Relaxed structures: W4SeS7

The amount of P in W4SeS7 was varied, by putting it in place of one S atom (site 5 of 7) in cells of 24 and 12 atoms. In each cell the atoms and the lattice relaxed.

P substituting for S (site 5 of 7) in W4SeS7 (Cm), 7.14% P, relaxed in PBE+D3(BJ) (VASP):
24
Lattice="-5.5051 -3.1801 0.0008 5.5051 -3.1801 -0.0008 -2.7516 1.59 12.0498" pbc="T T T"
S 0.928 -4.783 1.493
S -1.852 -3.18 1.497
S 3.667 -3.18 1.492
S 0.928 -1.578 1.492
W -0.918 -4.775 3.056
W -3.671 -3.181 3.062
W 1.84 -3.18 3.057
W -0.918 -1.586 3.056
S -1.83 -3.18 4.607
S -4.589 -1.587 4.61
S 0.916 -1.594 4.609
P -1.834 0 4.64
S -0.926 -4.78 7.392
S -3.668 -3.18 7.423
S 1.848 -3.18 7.419
S -0.926 -1.58 7.393
W -1.819 -3.18 8.959
W -4.602 -1.588 8.959
W 0.903 -1.591 8.959
W -1.821 0 8.97
S -6.421 -1.587 10.531
S -0.916 -1.593 10.53
Se -3.669 -3.179 10.694
Se -3.672 0 10.699

P substituting for S (site 5 of 7) in W4SeS7 (Cm), 14.3% P, relaxed in PBE+D3(BJ) (VASP):
12
Lattice="0 -3.1806 0 -5.5067 0 -0.0074 2.7341 1.5903 -12.0092" pbc="T T T"
S 0.887 -1.59 -10.53
S -1.844 0 -10.531
W -0.93 -1.59 -8.962
W 1.803 0 -8.955
P 0.897 -1.59 -7.365
S -1.854 0 -7.416
S -3.682 0 -4.66
S -0.901 -1.59 -4.629
W -4.573 -1.59 -3.084
W -1.849 0 -3.094
S -3.669 0 -1.52
Se -0.922 -1.59 -1.353
